Computed properties of In2Ga2TeSe2S (Pm)

In2Ga2TeSe2S was built from In4TeSe2S (Pm; itself made from InSe by substitution) by replacing 50% of the In by Ga in an ordered pattern.

How was it computed?
We optimised the atoms and lattice with plane-wave r2SCAN+D3(BJ) in VASP, keeping the symmetry. We then ran the hybrid HSE06+D3(BJ) (VASP) on the result. For comparison we relaxed it with rev-vdW-DF2 (VASP).

Computing times, on virtual CPUs of a shared Intel Xeon server
Method | k-points | One run
r2SCAN+D3(BJ) (VASP) | 4×7×3 | not given
r2SCAN+D3(BJ) (GPAW) | 4×7×3 | 5.7 min on 8 CPUs
rev-vdW-DF2 (VASP) | 4×7×3 | not given
r2SCAN (GPAW) | 4×7×3 | 4.4 min on 2 CPUs
HLE17 (VASP) | 4×7×3 | not given
r2SCANh (VASP) | 2×4×2 | not given
HSE06+D3(BJ) (VASP) | 3×4×2 | not given
One run is the wall time to compute the 8-atom cell from scratch, at fixed geometry with those k-points, plus any analysis of its bands, orbitals and charges, which differs between methods. Semilocal runs correct the energies, forces and stresses of HSE06+D3(BJ) (VASP) for a coarse k-mesh, and a single run's time leaves them out.

Spin-orbit coupling is left out of the properties listed below, though the crystal holds Te. The formation energy's elemental references include the S8 molecule. The HSE06+D3(BJ) k-mesh is coarse, which can put its gap about 0.05 eV off.

What does the calculation predict?
Band gap (eV): r2SCAN+D3(BJ) gives 0.87, HSE06+D3(BJ) gives 1.26, rev-vdW-DF2 gives 0.31
Formation energy (eV/atom): r2SCAN+D3(BJ) gives −0.599, rev-vdW-DF2 gives −0.470
Volume per atom (Å³): r2SCAN+D3(BJ) gives 27.88, rev-vdW-DF2 gives 28.17
Bulk modulus (GPa): r2SCAN+D3(BJ) gives 26, rev-vdW-DF2 gives 25

In r2SCAN+D3(BJ) the gap is direct. The machine-learned potential PET-OMAD-S+D3(BJ) disagrees on the volume per atom, giving 25.75 Å³.

What is known of its stability?
At 0 K, rev-vdW-DF2 finds no imaginary vibration at the zone centre. Its r2SCAN+D3(BJ) energy of mixing from In4TeSe2S and Ga4TeSe2S in the Pm structure is +23 meV/atom.

Where are the atoms?
Monoclinic, Pm (No. 6), with a = 6.777 Å, b = 3.894 Å, c = 8.723 Å, β = 104.4°
S 1a (0.804, 0, 0.445)
Se 1a (0.635, 0, 0.867), 1b (0.120, 1/2, 0.871)
In 1a (0.094, 0, 0.307), 1b (0.513, 1/2, 0.027)
Ga 1a (0.998, 0, 0.998), 1b (0.617, 1/2, 0.337)
Te 1b (0.334, 1/2, 0.495)